Relaxed structures from a DFT study of Pd on C's site in C (Fd-3m)

They can include metastable forms and reference structures, such as a clean host or a free molecule. Learned potentials proposed many of the starting structures, and made any amorphous part.

A periodic cell (C127Pd, charge -1, atomic moments summing to 2.4 μB), relaxed in r2SCAN:
128
Lattice="7.1195 -7.1195 0 7.1195 0 7.1195 0 -7.1195 7.1195" pbc="T T T"
C 4.87 -3.978 1.328
C 3.142 -2.252 1.329
C 6.488 -5.598 1.521
C 1.52 -0.634 1.522
C 3.997 -4.894 2.224
C 2.227 -3.124 2.227
C 7.587 -8.492 2.26
C 5.75 -6.653 2.257
C 6.678 -7.563 3.117
C 4.871 -5.79 3.14
C 8.454 -5.789 3.117
C 3.117 -4.008 3.11
C 6.68 -3.979 3.138
C 1.332 -2.253 3.141
C 4.897 -2.223 3.11
C 3.142 -0.442 3.14
C 7.568 -10.234 4.002
C 5.785 -8.454 4.004
C 9.347 -8.459 4.012
C 4.003 -6.671 4.001
C 7.564 -6.676 4.005
C 2.227 -4.891 3.993
C 5.781 -4.892 4.012
C 4.004 -3.115 4.002
C 6.677 -9.344 4.893
C 4.895 -7.564 4.892
C 8.456 -7.565 4.895
C 3.142 -5.788 4.865
C 6.675 -5.786 4.895
C 10.235 -5.785 4.892
C 1.331 -3.977 4.864
C 4.897 -4.007 4.895
C 8.456 -4.006 4.893
C 6.68 -2.251 4.866
C 3.117 -2.222 4.895
C 4.87 -0.44 4.865
C 7.587 -11.977 5.745
C 2.259 -6.65 5.747
C 5.785 -10.233 5.783
C 9.346 -10.225 5.778
C 4.005 -8.452 5.785
C 7.564 -8.454 5.784
C 11.117 -8.456 5.781
C 5.784 -6.676 5.784
C 9.343 -6.674 5.783
C 4.011 -4.893 5.78
C 7.564 -4.896 5.783
C 5.782 -3.124 5.779
C 1.52 -5.596 6.483
C 6.487 -0.633 6.484
C 6.678 -11.12 6.673
C 4.895 -9.345 6.672
C 8.456 -9.342 6.672
C 3.118 -7.563 6.674
C 6.676 -7.564 6.673
C 10.233 -7.565 6.673
C 4.898 -5.785 6.673
C 8.456 -5.784 6.672
C 12.012 -5.787 6.674
C 3.141 -3.978 6.676
C 6.675 -4.008 6.673
C 10.234 -4.004 6.672
C 4.87 -2.252 6.678
C 8.455 -2.229 6.676
C 9.378 -11.98 7.537
C 12.87 -8.488 7.54
Pd 7.563 -13.794 7.562
C 5.75 -11.98 7.584
C 4.003 -10.236 7.565
C 7.564 -10.232 7.561
C 11.123 -10.233 7.559
C 2.259 -8.49 7.588
C 5.784 -8.454 7.561
C 9.343 -8.453 7.563
C 4.005 -6.675 7.562
C 7.564 -6.675 7.562
C 11.122 -6.675 7.562
C 5.784 -4.896 7.563
C 9.343 -4.896 7.562
C 7.564 -3.117 7.563
C 8.454 -11.12 8.448
C 3.118 -5.787 8.45
C 6.675 -9.342 8.451
C 10.235 -9.345 8.452
C 4.898 -7.565 8.452
C 8.455 -7.565 8.453
C 12.012 -7.563 8.45
C 6.676 -5.785 8.452
C 10.233 -5.785 8.452
C 4.895 -4.005 8.452
C 8.456 -4.008 8.452
C 6.678 -2.229 8.451
C 11.124 -12.017 9.339
C 5.781 -10.225 9.345
C 9.342 -10.235 9.34
C 12.905 -10.236 9.341
C 4.011 -8.457 9.345
C 7.563 -8.454 9.341
C 11.122 -8.451 9.339
C 5.784 -6.674 9.341
C 9.343 -6.675 9.341
C 7.564 -4.896 9.341
C 9.379 -13.82 9.377
C 7.545 -11.98 9.377
C 10.236 -11.125 10.231
C 8.456 -9.344 10.231
C 12.016 -9.342 10.229
C 6.675 -7.564 10.229
C 10.235 -7.565 10.232
C 4.895 -5.785 10.232
C 8.456 -5.785 10.229
C 6.677 -4.006 10.231
C 11.123 -13.798 11.123
C 9.342 -12.016 11.122
C 12.905 -12.015 11.12
C 7.564 -10.235 11.122
C 11.126 -10.234 11.122
C 5.781 -8.457 11.112
C 9.342 -8.453 11.122
C 7.564 -6.674 11.119
C 12.016 -11.127 12.014
C 10.236 -9.344 12.013
C 8.455 -7.561 12.007
C 6.678 -5.786 12.007
C 12.87 -13.816 12.867
C 11.122 -12.018 12.905
C 9.341 -10.234 12.904
C 7.545 -8.489 12.867

A periodic cell (C127Pd, charge +1, atomic moments summing to 0.8 μB), relaxed in r2SCAN:
128
Lattice="7.1195 -7.1195 0 7.1195 0 7.1195 0 -7.1195 7.1195" pbc="T T T"
C 4.877 -3.985 1.338
C 3.141 -2.254 1.344
C 6.524 -5.64 1.481
C 1.498 -0.665 1.558
C 3.999 -4.894 2.226
C 2.226 -3.128 2.231
C 7.571 -8.509 2.281
C 5.758 -6.669 2.253
C 6.676 -7.568 3.13
C 4.877 -5.782 3.135
C 8.452 -5.791 3.13
C 3.117 -4.006 3.113
C 6.668 -3.984 3.136
C 4.898 -2.225 3.115
C 3.142 -0.452 3.146
C 1.334 -2.261 3.151
C 7.563 -10.234 4.005
C 5.779 -8.455 4.01
C 9.346 -8.46 4.018
C 4.006 -6.675 4
C 7.561 -6.677 4.014
C 2.226 -4.889 3.991
C 5.782 -4.894 4.012
C 4.006 -3.115 4.005
C 6.673 -9.343 4.897
C 4.893 -7.564 4.898
C 8.455 -7.565 4.902
C 3.142 -5.777 4.864
C 6.673 -5.785 4.9
C 10.234 -5.785 4.898
C 1.334 -3.969 4.858
C 4.898 -4.004 4.894
C 8.454 -4.007 4.898
C 3.117 -2.223 4.897
C 6.668 -2.246 4.873
C 4.877 -0.447 4.875
C 7.571 -11.959 5.729
C 2.252 -6.655 5.74
C 5.779 -10.229 5.784
C 9.345 -10.221 5.779
C 3.998 -8.453 5.786
C 7.561 -8.452 5.787
C 11.118 -8.455 5.784
C 5.781 -6.675 5.787
C 9.342 -6.674 5.787
C 4.013 -4.889 5.779
C 7.562 -4.897 5.787
C 5.782 -3.122 5.784
C 1.498 -5.564 6.452
C 6.523 -0.589 6.528
C 6.676 -11.11 6.67
C 4.893 -9.341 6.675
C 8.454 -9.338 6.674
C 3.116 -7.557 6.68
C 6.673 -7.563 6.676
C 10.232 -7.564 6.675
C 4.895 -5.784 6.674
C 8.454 -5.786 6.676
C 12.007 -5.787 6.676
C 3.141 -3.975 6.666
C 6.673 -4.01 6.676
C 10.234 -4.007 6.676
C 4.877 -2.244 6.671
C 8.452 -2.239 6.681
C 9.37 -11.971 7.547
Pd 7.664 -13.794 7.564
C 5.759 -11.988 7.568
C 4.006 -10.238 7.563
C 7.561 -10.225 7.562
C 11.125 -10.23 7.566
C 2.251 -8.497 7.582
C 5.781 -8.452 7.564
C 9.342 -8.452 7.564
C 12.879 -8.48 7.561
C 4.004 -6.674 7.565
C 7.561 -6.674 7.565
C 11.12 -6.674 7.564
C 5.781 -4.897 7.565
C 9.342 -4.897 7.565
C 7.56 -3.123 7.567
C 8.452 -11.11 8.448
C 3.116 -5.791 8.449
C 6.673 -9.339 8.453
C 10.234 -9.341 8.454
C 4.895 -7.565 8.455
C 8.454 -7.563 8.453
C 12.007 -7.562 8.453
C 6.673 -5.785 8.453
C 10.232 -5.785 8.454
C 4.893 -4.007 8.454
C 8.454 -4.011 8.456
C 6.677 -2.239 8.459
C 11.118 -12.015 9.343
C 5.782 -10.227 9.345
C 9.342 -10.23 9.344
C 12.899 -10.238 9.345
C 7.562 -8.452 9.342
C 11.121 -8.454 9.344
C 5.781 -6.674 9.342
C 9.342 -6.674 9.342
C 7.561 -4.896 9.342
C 9.371 -13.813 9.389
C 7.561 -11.989 9.37
C 4.013 -8.459 9.35
C 10.23 -11.125 10.233
C 8.454 -9.341 10.231
C 12.012 -9.345 10.236
C 6.673 -7.563 10.229
C 10.234 -7.563 10.231
C 4.893 -5.785 10.231
C 8.454 -5.783 10.227
C 6.673 -4.006 10.232
C 11.126 -13.792 11.129
C 9.342 -12.015 11.128
C 12.899 -12.013 11.119
C 7.569 -10.234 11.124
C 11.118 -10.234 11.124
C 5.782 -8.455 11.117
C 9.342 -8.453 11.12
C 7.561 -6.672 11.114
C 12.012 -11.123 12.013
C 10.23 -9.343 12.015
C 8.452 -7.558 11.999
C 6.676 -5.78 11.999
C 12.878 -13.799 12.876
C 11.121 -12.014 12.904
C 9.342 -10.238 12.905
C 7.561 -8.479 12.878

A periodic cell (C279Pd, charge -2, atomic moments summing to 1.5 μB), relaxed in r2SCAN:
280
Lattice="0 -7.1195 10.6792 -7.1195 -10.6792 0 10.6792 0 -7.1195" pbc="T T T"
C 9.316 -1.367 -6.696
C 4.89 -7.557 -5.791
C 6.675 -5.781 -5.786
C 8.452 -4.008 -5.782
C 8.454 -0.445 -5.787
C 2.945 -9.183 -5.622
C 2.195 -10.213 -4.863
C 3.979 -8.423 -4.865
C 5.779 -6.673 -4.9
C 7.562 -4.895 -4.895
C 5.782 -3.114 -4.894
C 9.346 -3.119 -4.894
C 7.566 -1.334 -4.897
C 3.115 -11.13 -3.995
C 1.302 -9.349 -3.971
C 4.891 -9.348 -4
C 6.668 -7.566 -4.009
C 3.115 -7.531 -3.974
C 4.892 -5.778 -4.004
C 6.673 -4.003 -4.004
C 4.893 -2.225 -4.003
C 8.456 -2.224 -4.005
C 6.673 -0.446 -4.003
C 2.225 -12.013 -3.111
C 0.425 -10.232 -3.095
C 4.002 -10.234 -3.114
C 5.778 -8.457 -3.116
C 2.217 -8.447 -3.103
C 0.446 -6.672 -3.114
C 3.999 -6.655 -3.098
C 7.56 -6.678 -3.118
C 2.224 -4.89 -3.111
C 5.782 -4.892 -3.115
C 4.002 -3.111 -3.111
C 7.565 -3.113 -3.117
C 5.784 -1.335 -3.113
C 3.112 -12.91 -2.22
C -2.224 -11.123 -2.226
C 1.329 -11.125 -2.219
C 4.895 -11.121 -2.226
C -0.456 -9.344 -2.213
C 3.11 -9.342 -2.223
C 1.332 -7.561 -2.218
C 4.889 -7.56 -2.225
C -0.441 -5.783 -2.224
C 3.115 -5.773 -2.214
C 6.671 -5.784 -2.229
C 1.337 -4.005 -2.223
C 4.894 -4.002 -2.222
C 8.452 -4.005 -2.228
C 3.112 -2.221 -2.219
C 6.675 -2.225 -2.225
C 2.221 -13.795 -1.335
C 0.442 -12.014 -1.332
C 4.005 -12.005 -1.343
C -1.342 -10.232 -1.327
C 2.221 -10.232 -1.333
C 5.784 -10.232 -1.336
C 0.44 -8.451 -1.329
C 4.001 -8.453 -1.335
C 7.56 -8.456 -1.339
C -3.103 -8.445 -1.342
C -1.33 -6.669 -1.334
C 2.223 -6.671 -1.329
C 5.777 -6.675 -1.341
C 0.447 -4.894 -1.332
C 4.004 -4.89 -1.327
C 7.563 -4.896 -1.339
C 2.223 -3.114 -1.327
C 5.786 -3.113 -1.334
C 4.001 -1.33 -1.328
C 3.113 -14.679 -0.451
C 4.892 -12.885 -0.463
C 6.663 -7.563 -0.457
C 8.451 -5.785 -0.453
C 1.332 -12.904 -0.444
C -4.011 -11.118 -0.438
C -0.448 -11.124 -0.442
C 3.111 -11.121 -0.447
C -2.228 -9.342 -0.442
C 1.332 -9.342 -0.443
C 4.891 -9.343 -0.447
C -0.446 -7.562 -0.441
C 3.113 -7.564 -0.443
C -3.969 -7.521 -0.446
C -2.212 -5.77 -0.443
C 1.336 -5.783 -0.44
C 4.895 -5.786 -0.444
C -0.441 -4.003 -0.442
C 3.12 -4.006 -0.438
C 6.676 -4.006 -0.446
C 1.335 -2.229 -0.436
C 4.897 -2.227 -0.442
C 0.446 -13.796 0.446
C 4.006 -13.76 0.411
C -1.335 -12.014 0.448
C 2.221 -12.009 0.444
C 5.785 -12.006 0.438
Pd -6.572 -10.234 0.444
C -3.122 -10.233 0.448
C 0.442 -10.232 0.446
C 4.001 -10.232 0.442
C -1.337 -8.452 0.447
C 2.223 -8.454 0.446
C 5.78 -8.456 0.44
C -4.865 -8.408 0.408
C 0.445 -6.673 0.448
C 4.004 -6.676 0.446
C 7.548 -6.68 0.424
C -3.093 -6.65 0.44
C -1.328 -4.889 0.446
C 5.792 -4.904 0.446
C 9.345 -4.896 0.44
C 2.226 -4.896 0.451
C 0.448 -3.116 0.451
C 4.028 -3.138 0.454
C 2.256 -1.379 0.485
C 1.337 -14.685 1.334
C -3.966 -12.946 1.339
C -0.444 -12.905 1.335
C 3.112 -12.895 1.326
C -2.225 -11.125 1.338
C 1.331 -11.121 1.334
C 4.891 -11.121 1.331
C -4.012 -9.348 1.331
C -0.447 -9.342 1.336
C 3.113 -9.343 1.334
C 6.668 -9.346 1.331
C -2.224 -7.56 1.336
C 1.334 -7.564 1.336
C 4.894 -7.566 1.333
C 8.423 -7.562 1.3
C -0.444 -5.785 1.339
C 3.116 -5.788 1.337
C 6.677 -5.791 1.331
C 10.236 -5.779 1.324
C 1.338 -4.011 1.342
C 4.909 -4.019 1.334
C -0.442 -2.234 1.343
C -5.601 -11.365 1.579
C 4.031 -15.512 2.162
C -1.329 -13.799 2.226
C 2.226 -13.789 2.223
C -3.101 -12.022 2.235
C 0.443 -12.011 2.224
C 4.002 -12.011 2.22
C -1.336 -10.233 2.226
C 2.223 -10.232 2.223
C 5.779 -10.237 2.221
C -3.12 -8.458 2.221
C 0.445 -8.454 2.225
C 4.004 -8.455 2.224
C 7.554 -8.462 2.217
C -1.335 -6.676 2.226
C 2.226 -6.677 2.227
C 5.786 -6.679 2.224
C 9.317 -6.697 2.191
C 0.447 -4.899 2.23
C 4.01 -4.903 2.227
C 7.569 -4.9 2.225
C 2.233 -3.136 2.24
C -6.648 -12.076 2.288
C -4.866 -10.27 2.271
C 1.336 -16.468 3.114
C -0.444 -14.685 3.113
C 3.116 -14.675 3.107
C -2.218 -12.907 3.117
C 1.331 -12.898 3.111
C 4.891 -12.9 3.109
C -0.446 -11.122 3.114
C 3.113 -11.122 3.111
C 6.663 -11.133 3.114
C 8.422 -9.377 3.119
C -2.224 -9.344 3.118
C 1.334 -9.344 3.114
C 4.893 -9.346 3.113
C -0.444 -7.565 3.116
C 3.116 -7.566 3.115
C 6.675 -7.568 3.112
C -2.229 -5.787 3.115
C 1.337 -5.789 3.119
C 4.898 -5.789 3.113
C -0.446 -4.014 3.123
C 3.119 -4.017 3.12
C -5.792 -12.962 3.171
C -3.967 -11.125 3.157
C -1.332 -15.577 4.003
C 2.197 -15.544 4.024
C -3.111 -13.797 4.006
C 0.428 -13.777 4.004
C 4.001 -13.791 3.999
C -4.888 -12.026 4.023
C -1.335 -12.01 4.008
C 2.223 -12.011 4.002
C 5.778 -12.017 4.002
C 7.545 -10.254 4.002
C -3.094 -10.238 4.027
C 0.445 -10.233 4.004
C 4.003 -10.234 4.003
C -1.335 -8.455 4.004
C 2.226 -8.456 4.004
C 5.784 -8.457 4.002
C 0.446 -6.678 4.006
C 4.009 -6.679 4.004
C 7.569 -6.676 4.001
C -1.337 -4.9 4.004
C 2.229 -4.905 4.011
C 0.447 -3.15 4.038
C -0.44 -16.465 4.891
C -2.221 -14.686 4.892
C 1.304 -14.653 4.888
C -4 -12.907 4.901
C -0.452 -12.896 4.891
C 3.112 -12.899 4.893
C -2.214 -11.12 4.906
C 1.335 -11.123 4.892
C 4.893 -11.123 4.894
C -4.004 -9.343 4.895
C -0.443 -9.344 4.895
C 3.116 -9.346 4.893
C 6.671 -9.347 4.894
C -2.228 -7.566 4.892
C 1.337 -7.567 4.894
C 4.897 -7.568 4.893
C -0.446 -5.788 4.895
C 3.119 -5.79 4.894
C 1.334 -4.024 4.912
C -3.108 -15.575 5.779
C 0.436 -15.568 5.789
C -4.891 -13.795 5.784
C -1.336 -13.792 5.785
C 2.219 -13.782 5.788
C -3.111 -12.014 5.79
C 0.444 -12.015 5.78
C 4.002 -12.011 5.784
C -1.329 -10.237 5.788
C 2.225 -10.234 5.783
C 0.447 -8.456 5.783
C 4.005 -8.456 5.783
C -1.336 -6.678 5.781
C 2.228 -6.678 5.784
C 5.793 -6.674 5.777
C 0.447 -4.905 5.791
C -2.21 -16.466 6.661
C -4 -14.682 6.667
C -0.447 -14.682 6.675
C -2.224 -12.904 6.676
C 1.335 -12.898 6.676
C -4.004 -11.12 6.673
C -0.44 -11.132 6.668
C 3.114 -11.122 6.676
C -2.225 -9.345 6.669
C 1.337 -9.347 6.671
C -0.446 -7.566 6.671
C 3.121 -7.565 6.671
C 1.338 -5.788 6.675
C -3.091 -17.349 7.541
C -4.887 -15.563 7.546
C 0.445 -10.252 7.55
C -1.333 -15.571 7.564
C -3.113 -13.792 7.564
C -1.333 -12.017 7.563
C -3.114 -10.233 7.562
C -1.339 -8.46 7.553
C 2.224 -8.452 7.564
C 0.445 -6.675 7.563
C -3.966 -16.463 8.413
C -5.793 -14.627 8.397
C -4.004 -12.894 8.449
C -0.441 -9.376 8.424
C 1.335 -7.56 8.449
C -2.219 -14.679 8.454
C -2.225 -11.127 8.452
C -4.864 -17.317 9.299
C -4.891 -13.774 9.329
C -3.114 -12.011 9.341
C -1.339 -10.245 9.34
C 0.422 -8.485 9.315
C -5.598 -16.22 9.99
C -0.614 -7.726 10.071

A periodic cell (C279Pd), relaxed in r2SCAN:
280
Lattice="0 -7.1195 10.6792 -7.1195 -10.6792 0 10.6792 0 -7.1195" pbc="T T T"
C 9.33 -1.357 -6.675
C 4.889 -7.547 -5.797
C 6.674 -5.78 -5.788
C 8.451 -4.01 -5.781
C 8.453 -0.446 -5.784
C 2.996 -9.242 -5.676
C 2.208 -10.233 -4.87
C 3.994 -8.432 -4.874
C 5.78 -6.67 -4.9
C 7.56 -4.896 -4.894
C 5.782 -3.114 -4.894
C 9.341 -3.127 -4.888
C 7.565 -1.337 -4.893
C 3.115 -11.142 -3.981
C 4.891 -9.353 -3.989
C 1.316 -9.346 -3.982
C 6.666 -7.567 -4.01
C 3.112 -7.543 -3.985
C 4.891 -5.779 -4.006
C 6.671 -4.004 -4.005
C 4.892 -2.224 -4.003
C 8.453 -2.228 -4.002
C 6.673 -0.446 -4.003
C 2.219 -12.019 -3.104
C 0.434 -10.235 -3.102
C 4.001 -10.238 -3.106
C 2.22 -8.451 -3.106
C 5.781 -8.456 -3.112
C 0.448 -6.673 -3.114
C 4.003 -6.664 -3.106
C 7.558 -6.678 -3.118
C 2.226 -4.892 -3.112
C 5.781 -4.893 -3.116
C 4.002 -3.112 -3.112
C 7.561 -3.116 -3.114
C 5.782 -1.335 -3.113
C 3.111 -12.912 -2.216
C -2.227 -11.121 -2.225
C 1.328 -11.126 -2.217
C 4.896 -11.123 -2.221
C -0.451 -9.343 -2.218
C 3.111 -9.344 -2.22
C 1.333 -7.562 -2.22
C 4.891 -7.563 -2.224
C -0.44 -5.783 -2.224
C 3.115 -5.78 -2.218
C 6.669 -5.784 -2.228
C 1.337 -4.006 -2.222
C 4.892 -4.003 -2.223
C 8.45 -4.006 -2.228
C 3.11 -2.222 -2.22
C 6.671 -2.225 -2.224
C 2.217 -13.794 -1.336
C 0.439 -12.014 -1.331
C 4.003 -12.004 -1.342
C -1.341 -10.233 -1.331
C 2.22 -10.232 -1.332
C 5.786 -10.232 -1.333
C 0.442 -8.453 -1.331
C 4.002 -8.454 -1.333
C 7.562 -8.455 -1.337
C -3.102 -8.442 -1.346
C -1.329 -6.67 -1.336
C 2.224 -6.673 -1.331
C 5.78 -6.675 -1.338
C 0.448 -4.896 -1.332
C 4.004 -4.894 -1.331
C 7.56 -4.895 -1.34
C 2.225 -3.118 -1.329
C 5.781 -3.114 -1.334
C 3.994 -1.33 -1.329
C 3.112 -14.676 -0.455
C 4.894 -12.88 -0.466
C 6.669 -7.564 -0.451
C -3.973 -7.519 -0.459
C 8.449 -5.782 -0.453
C 1.33 -12.903 -0.444
C -4.017 -11.112 -0.433
C -0.45 -11.123 -0.442
C 3.111 -11.119 -0.447
C -2.229 -9.34 -0.446
C 1.331 -9.343 -0.443
C 4.893 -9.342 -0.445
C -0.446 -7.563 -0.443
C 3.114 -7.564 -0.443
C -2.215 -5.773 -0.446
C 1.336 -5.786 -0.441
C 4.895 -5.786 -0.444
C -0.442 -4.007 -0.441
C 3.118 -4.01 -0.438
C 6.672 -4.005 -0.446
C 1.333 -2.24 -0.431
C 4.892 -2.226 -0.441
C 0.442 -13.793 0.444
C 4.005 -13.75 0.403
C -1.339 -12.014 0.447
C 2.219 -12.006 0.442
C 5.787 -12.002 0.437
Pd -6.441 -10.234 0.445
C -3.122 -10.234 0.446
C 0.44 -10.232 0.446
C 4.002 -10.23 0.443
C -1.338 -8.453 0.446
C 2.223 -8.454 0.446
C 5.783 -8.454 0.443
C -4.874 -8.392 0.4
C -3.1 -6.654 0.438
C 0.444 -6.676 0.448
C 4.005 -6.677 0.446
C 7.556 -6.676 0.432
C -1.331 -4.893 0.447
C 5.79 -4.901 0.446
C 9.34 -4.89 0.433
C 2.226 -4.901 0.451
C 0.445 -3.126 0.456
C 4.022 -3.136 0.454
C 2.247 -1.396 0.491
C 1.334 -14.681 1.331
C -0.446 -12.904 1.335
C 3.112 -12.888 1.323
C -2.227 -11.127 1.339
C 1.33 -11.119 1.333
C 4.894 -11.117 1.33
C -4.019 -9.355 1.323
C -0.449 -9.343 1.335
C 3.114 -9.342 1.335
C 6.673 -9.344 1.333
C -2.229 -7.563 1.332
C 1.334 -7.566 1.336
C 4.895 -7.566 1.335
C 8.437 -7.563 1.313
C -0.446 -5.788 1.337
C 3.117 -5.79 1.338
C 6.677 -5.788 1.333
C 10.235 -5.767 1.311
C 1.337 -4.018 1.345
C 4.906 -4.018 1.337
C -3.971 -12.949 1.351
C -0.442 -2.247 1.354
C -5.649 -11.397 1.613
C 4.018 -15.474 2.123
C -1.329 -13.799 2.226
C 2.221 -13.781 2.218
C -3.101 -12.026 2.238
C 0.442 -12.01 2.223
C 4.002 -12.004 2.218
C -1.338 -10.234 2.225
C 2.223 -10.231 2.223
C 5.783 -10.233 2.223
C -3.128 -8.459 2.219
C 0.443 -8.455 2.225
C 4.005 -8.455 2.225
C 7.561 -8.457 2.221
C -1.338 -6.678 2.225
C 2.225 -6.679 2.227
C 5.788 -6.678 2.224
C 9.329 -6.677 2.2
C 0.444 -4.905 2.232
C 4.011 -4.905 2.229
C 7.568 -4.895 2.223
C 2.231 -3.146 2.249
C -6.661 -12.114 2.327
C -4.872 -10.277 2.289
C 1.335 -16.464 3.113
C -0.442 -14.685 3.114
C 3.117 -14.661 3.095
C -2.216 -12.911 3.12
C 1.331 -12.896 3.11
C 4.894 -12.892 3.105
C -0.446 -11.122 3.114
C 3.113 -11.119 3.112
C 6.67 -11.125 3.113
C 8.438 -9.364 3.117
C -2.228 -9.346 3.115
C 1.333 -9.343 3.114
C 4.895 -9.344 3.113
C -0.447 -7.567 3.115
C 3.116 -7.567 3.115
C 6.676 -7.567 3.113
C -2.231 -5.79 3.114
C 1.336 -5.793 3.119
C 4.9 -5.79 3.115
C -0.448 -4.021 3.126
C 3.122 -4.023 3.124
C -5.79 -12.981 3.19
C -3.97 -11.137 3.159
C -1.33 -15.577 4.003
C 2.211 -15.552 4.005
C -3.109 -13.8 4.008
C 0.438 -13.784 4.003
C 4.001 -13.781 3.995
C -4.888 -12.034 4.032
C -1.332 -12.013 4.008
C 2.223 -12.008 4.001
C 5.781 -12.011 4.001
C -3.098 -10.24 4.025
C 0.444 -10.233 4.004
C 4.004 -10.232 4.003
C 7.556 -10.244 4.006
C -1.338 -8.456 4.002
C 2.225 -8.456 4.004
C 5.786 -8.456 4.004
C 0.444 -6.68 4.005
C 4.009 -6.679 4.005
C 7.568 -6.675 4.003
C -1.341 -4.904 4.006
C 2.229 -4.908 4.013
C 0.445 -3.159 4.046
C -0.439 -16.465 4.892
C -2.218 -14.686 4.893
C 1.32 -14.663 4.892
C -3.996 -12.91 4.905
C -0.446 -12.9 4.894
C 3.112 -12.896 4.891
C -2.214 -11.124 4.905
C 1.334 -11.122 4.893
C 4.893 -11.121 4.893
C -4.003 -9.345 4.898
C -0.445 -9.344 4.894
C 3.115 -9.344 4.893
C 6.673 -9.346 4.895
C -2.229 -7.566 4.891
C 1.336 -7.567 4.893
C 4.898 -7.567 4.893
C -0.448 -5.79 4.895
C 3.12 -5.791 4.895
C 1.335 -4.029 4.915
C -3.107 -15.574 5.778
C 0.443 -15.571 5.786
C -4.889 -13.794 5.784
C -1.332 -13.793 5.785
C 2.223 -13.784 5.785
C -3.108 -12.015 5.791
C 0.446 -12.014 5.783
C 4.003 -12.009 5.783
C -1.329 -10.236 5.788
C 2.225 -10.233 5.783
C 0.445 -8.455 5.782
C 4.006 -8.456 5.783
C -1.339 -6.677 5.78
C 2.228 -6.678 5.783
C 5.792 -6.675 5.779
C 0.444 -4.906 5.79
C -2.211 -16.463 6.663
C -3.996 -14.679 6.664
C -0.443 -14.682 6.675
C -2.219 -12.902 6.676
C 1.336 -12.899 6.676
C -4.001 -11.118 6.674
C -0.44 -11.127 6.672
C 3.114 -11.121 6.675
C -2.224 -9.344 6.671
C 1.336 -9.345 6.671
C -0.447 -7.564 6.668
C 3.12 -7.564 6.67
C 1.338 -5.786 6.67
C -3.096 -17.348 7.543
C -4.887 -15.555 7.538
C -1.33 -15.571 7.562
C -3.11 -13.788 7.561
C -1.33 -12.014 7.565
C -3.112 -10.231 7.564
C 0.448 -10.243 7.558
C -1.336 -8.456 7.557
C 2.224 -8.453 7.561
C 0.442 -6.671 7.555
C -3.969 -16.451 8.41
C -2.216 -14.677 8.45
C -5.791 -14.608 8.378
C -3.999 -12.887 8.446
C -0.445 -9.364 8.435
C 1.334 -7.556 8.438
C -2.222 -11.123 8.453
C -4.871 -17.311 9.281
C -4.89 -13.764 9.321
C -3.11 -12.007 9.341
C -1.335 -10.241 9.344
C 0.437 -8.475 9.324
C -5.649 -16.191 9.956
C -0.563 -7.668 10.126
